Relaxed structures: V4GeSiN2

Films of V4GeSiN2 with (11-20) faces were cut to different thicknesses. Each has the bulk's composition, and bare surfaces. The in-plane lattice was held at the bulk's, and all atoms relaxed.

The (11-20) surface of V4GeSiN2 (P-6m2), 4.4 Å film, relaxed in r2SCAN:
24
Lattice="11.9729 0 0 0 5.1158 0 0 0 15.9271" pbc="T T F"
Si 5.986 1.201 6.332
N 3.11 4.288 6.503
N 8.863 4.288 6.503
Ge 0 2.217 6.624
V 4.088 2.725 6.575
V 7.885 2.725 6.575
V 2.104 0.7 6.793
V 9.869 0.7 6.793
V 4.354 0.061 7.964
V 7.619 0.061 7.964
N 3.212 1.77 7.964
N 8.761 1.77 7.964
Si 5.986 3.253 7.964
V 2 3.381 7.964
V 9.973 3.381 7.964
Ge 0 4.908 7.964
V 2.104 0.7 9.134
V 9.869 0.7 9.134
Ge 0 2.217 9.304
V 4.088 2.725 9.352
V 7.885 2.725 9.352
N 3.11 4.288 9.425
N 8.863 4.288 9.425
Si 5.986 1.201 9.595

The (11-20) surface of V4GeSiN2 (P-6m2), 4.4 Å film, relaxed in PBEsol:
24
Lattice="11.9974 0 0 0 5.0709 0 0 0 15.9271" pbc="T T F"
Si 5.999 1.161 6.505
N 3.071 4.244 6.461
N 8.926 4.244 6.461
Ge 0 2.253 6.586
V 4.056 2.683 6.616
V 7.941 2.683 6.616
V 2.076 0.699 6.703
V 9.922 0.699 6.703
V 4.223 0.019 7.964
V 7.774 0.019 7.964
N 3.115 1.709 7.964
N 8.883 1.709 7.964
Si 5.999 3.301 7.964
V 1.994 3.371 7.964
V 10.003 3.371 7.964
Ge 0 4.95 7.964
V 2.076 0.699 9.224
V 9.922 0.699 9.224
Ge 0 2.253 9.341
V 4.056 2.683 9.311
V 7.941 2.683 9.311
Si 5.999 1.161 9.422
N 3.071 4.244 9.466
N 8.926 4.244 9.466

The (11-20) surface of V4GeSiN2 (P-6m2), 5.9 Å film, relaxed in r2SCAN:
32
Lattice="11.9729 0 0 0 5.1158 0 0 0 17.3907" pbc="T T F"
Ge 0 2.167 6.281
Si 5.986 1.254 6.459
N 3.022 4.269 6.483
N 8.951 4.269 6.483
V 2.094 0.774 6.598
V 9.879 0.774 6.598
V 3.96 2.641 6.622
V 8.013 2.641 6.622
Ge 0 0.02 7.836
Si 5.986 3.356 7.859
N 3.013 1.701 8.009
N 8.96 1.701 8.009
V 1.891 3.42 7.956
V 10.082 3.42 7.956
V 4.179 5.112 7.962
V 7.794 5.112 7.962
V 1.891 0.862 9.435
V 10.082 0.862 9.435
V 4.179 2.554 9.428
V 7.794 2.554 9.428
N 3.013 4.259 9.382
N 8.96 4.259 9.382
Si 5.986 0.798 9.531
Ge 0 2.578 9.555
V 3.96 0.083 10.769
V 8.013 0.083 10.769
V 2.094 3.332 10.792
V 9.879 3.332 10.792
N 3.022 1.711 10.907
N 8.951 1.711 10.907
Si 5.986 3.812 10.931
Ge 0 4.725 11.11

The (11-20) surface of V4GeSiN2 (P-6m2), 5.9 Å film, relaxed in PBEsol:
32
Lattice="11.9974 0 0 0 5.0709 0 0 0 17.3907" pbc="T T F"
Ge 0 2.248 6.375
N 3.003 4.218 6.468
N 8.994 4.218 6.468
V 2.025 0.729 6.604
V 9.972 0.729 6.604
V 4.017 2.658 6.685
V 7.981 2.658 6.685
Si 5.999 1.082 6.812
V 1.894 3.381 7.935
V 10.104 3.381 7.935
Si 5.999 3.461 7.889
Ge 0 5.063 7.863
N 2.959 1.685 7.961
N 9.039 1.685 7.961
V 4.052 5.065 7.973
V 7.945 5.065 7.973
V 4.052 2.53 9.417
V 7.945 2.53 9.417
N 2.959 4.22 9.43
N 9.039 4.22 9.43
V 1.894 0.846 9.456
V 10.104 0.846 9.456
Si 5.999 0.925 9.502
Ge 0 2.527 9.528
Si 5.999 3.617 10.579
V 4.017 0.123 10.705
V 7.981 0.123 10.705
V 2.025 3.264 10.787
V 9.972 3.264 10.787
N 3.003 1.683 10.923
N 8.994 1.683 10.923
Ge 0 4.784 11.015

The (11-20) surface of V4GeSiN2 (P-6m2), 7.3 Å film, relaxed in r2SCAN:
40
Lattice="11.9729 0 0 0 5.1158 0 0 0 18.8543" pbc="T T F"
Ge 0 2.194 6.293
N 3.043 4.27 6.448
N 8.93 4.27 6.448
V 2.097 0.75 6.579
V 9.876 0.75 6.579
Si 5.986 1.215 6.554
V 3.993 2.667 6.647
V 7.98 2.667 6.647
Ge 0 0.005 7.788
V 1.92 3.445 7.935
V 10.052 3.445 7.935
N 2.989 1.695 7.972
N 8.984 1.695 7.972
Si 5.986 3.359 7.955
V 4.141 5.09 7.988
V 7.832 5.09 7.988
V 1.925 0.832 9.427
V 10.048 0.832 9.427
Si 5.986 0.893 9.427
Ge 0 2.566 9.427
V 4.039 2.576 9.427
V 7.933 2.576 9.427
N 2.984 4.266 9.427
N 8.989 4.266 9.427
N 2.989 1.695 10.882
N 8.984 1.695 10.882
V 1.92 3.445 10.919
Si 5.986 3.359 10.9
V 10.052 3.445 10.919
V 4.141 5.09 10.866
V 7.832 5.09 10.866
Ge 0 0.005 11.066
V 3.993 2.667 12.207
V 7.98 2.667 12.207
V 2.097 0.75 12.276
V 9.876 0.75 12.276
Si 5.986 1.215 12.3
N 3.043 4.27 12.407
N 8.93 4.27 12.407
Ge 0 2.194 12.561

The (11-20) surface of V4GeSiN2 (P-6m2), 7.3 Å film, relaxed in PBEsol:
40
Lattice="11.9974 0 0 0 5.0709 0 0 0 18.8543" pbc="T T F"
Ge 0 2.25 6.405
N 3.046 4.23 6.468
N 8.952 4.23 6.468
V 2.065 0.731 6.625
V 9.932 0.731 6.625
Si 5.999 1.134 6.657
V 4.031 2.652 6.682
V 7.967 2.652 6.682
Ge 0 5.037 7.821
N 3.002 1.688 7.979
N 8.995 1.688 7.979
V 1.944 3.402 7.952
Si 5.999 3.396 7.957
V 10.053 3.402 7.952
V 4.104 5.056 7.999
V 7.893 5.056 7.999
V 1.939 0.824 9.427
V 10.059 0.824 9.427
Si 5.999 0.851 9.427
Ge 0 2.53 9.427
V 4.075 2.555 9.427
V 7.923 2.555 9.427
N 2.992 4.22 9.427
N 9.006 4.22 9.427
N 3.002 1.688 10.875
N 8.995 1.688 10.875
V 1.944 3.402 10.902
Si 5.999 3.396 10.897
V 10.053 3.402 10.902
V 4.104 5.056 10.856
V 7.893 5.056 10.856
Ge 0 5.037 11.034
V 2.065 0.731 12.23
V 9.932 0.731 12.23
Si 5.999 1.134 12.197
V 4.031 2.652 12.172
V 7.967 2.652 12.172
Ge 0 2.25 12.449
N 3.046 4.23 12.386
N 8.952 4.23 12.386
